Orthorhombic Zr2TaNbN4 from first principles

The starting structure is that of NbN (P6_3/mmc), with 1/2 of the Nb replaced by Zr and 1/4 of the Nb replaced by Ta in one ordered arrangement.

How was it computed?
r2SCAN: meta-GGA DFT (VASP), gave the structure
PET-OMAD-S: machine-learned potential, relaxed for itself

Computing times, on virtual CPUs of a shared Intel Xeon server
Method | k-points | One run
r2SCAN (VASP) | 12×7×7 | 3.4 min on 2 CPUs
LAK (VASP) | 12×7×7 | 7 min on 1 CPU
PET-OMAD-S | n/a | under 1 s on 1 CPU
One run is the wall time to compute the 8-atom cell from scratch, at fixed geometry with those k-points, plus any analysis of its bands, orbitals and charges, which differs between methods.

The density of states is a broadened average over interpolated bands, and can be 20% or more from the value at the Fermi level itself.

Where are the atoms?
data_Zr2TaNbN4
_symmetry_space_group_name_H-M 'Pmm2'
_symmetry_Int_Tables_number 25
_cell_length_a 3.065
_cell_length_b 5.533
_cell_length_c 5.331
_cell_angle_alpha 90
_cell_angle_beta 90
_cell_angle_gamma 90
loop_
_atom_site_label
_atom_site_fract_x
_atom_site_fract_y
_atom_site_fract_z
N1 0 0.2482 0.0115
N2 0.5 0.2542 0.4888
Zr1 0.5 0.5 0.8375
Zr2 0 0 0.664
Nb1 0.5 0 0.1667
Ta1 0 0.5 0.3312

What is known of its stability?
At 0 K, PET-OMAD-S finds no imaginary vibration in a supercell of 64 atoms.

What does the calculation predict?
Property | r2SCAN | PET-OMAD-S
Formation energy (eV/atom) | −1.616 | −1.652
Bulk modulus (GPa) | n/a | 267
Density of states within 0.4 eV of E_F (states/eV per atom) | 0.33 | n/a